Monoclinic K2ScInO4 from first principles

This crystal was modelled from K2TlInO4 (P2/m) by replacing Tl by Sc.

r2SCAN: meta-GGA DFT (our DFT code), gave the structure
G0W0@HSE06: many-body GW (VASP), at the r2SCAN geometry
PBEsol: plane-wave DFT (our DFT code), relaxed for itself

Computing times, on virtual CPUs of a shared AMD EPYC server
Method | k-points | One run
r2SCAN (our DFT code) | 5×8×4 | 36 s on 1 CPU
PBEsol (our DFT code) | 5×8×4 | 18 s on 1 CPU
TASK (VASP) | 5×8×4 | not given
HSE06 (our DFT code) | 3×4×3 | 38 s on 1 CPU
DD-RSH-CAM+SOC (our DFT code) | 3×4×3 | 2.5 min on 2 CPUs
G0W0@HSE06 (VASP) | 3×5×2 | not given
evGW0@r2SCAN (VASP) | 2×4×2 | not given
G0W0+BSE (VASP) | 5×8×4 | not given
One run is the wall time to compute the 8-atom cell from scratch, at fixed geometry with those k-points, plus any analysis of its bands, orbitals and charges, which differs between methods. One run of DD-RSH-CAM+SOC (our DFT code) leaves out the run for its permittivity. The time of a method with +BSE in its name includes its semilocal bands and screening, but not the run whose gap it borrows.

The G0W0@HSE06 gap is rough, as its basis and k-mesh aren't fully converged.

The crystal is monoclinic (P2/m). Its primitive cell in JSON:
{"lattice_angstrom": [[5.6576, 0.0, -0.0177], [0.0, 3.256, 0.0], [-1.8916, 0.0, 6.1252]], "species": ["O", "O", "O", "O", "K", "K", "In", "Sc"], "fractional": [[0.2176, 0.0, 0.6815], [0.7824, 0.0, 0.3185], [0.2659, 0.5, 0.3163], [0.7341, 0.5, 0.6837], [0.0, 0.0, 0.0], [0.5, 0.5, 0.0], [0.5, 0.0, 0.5], [0.0, 0.5, 0.5]]}

Property | Method and value
Band gap (eV) | r2SCAN gives 3.59, G0W0@HSE06 gives 5.23, PBEsol gives 2.95
Formation energy (eV/atom) | r2SCAN gives −2.403, PBEsol gives −2.219
Volume per atom (Å³) | r2SCAN gives 14.09, PBEsol gives 13.93
Mean static permittivity | r2SCAN gives 13.3, PBEsol gives 14.8
Bulk modulus (GPa) | PBEsol gives 100

In r2SCAN the gap is indirect; the valence edge is mainly O p; the conduction edge is mainly K s, O s and In s. The self-consistent evGW0@r2SCAN in the program VASP gives a band gap of 5.04 eV. Excitons were added by the Bethe-Salpeter equation (G0W0+BSE, in VASP), on r2SCAN bands moved rigidly to the gap of G0W0@HSE06. The equation's k-mesh and limited bands can put its refractive index 5% off, or 10% near the absorption edge. Too narrow a borrowed gap puts the excitons too low by as much, and an index too high. In G0W0+BSE, the mean refractive index at 589 nm is 1.94.

At 0 K, r2SCAN finds no imaginary vibration at the zone centre.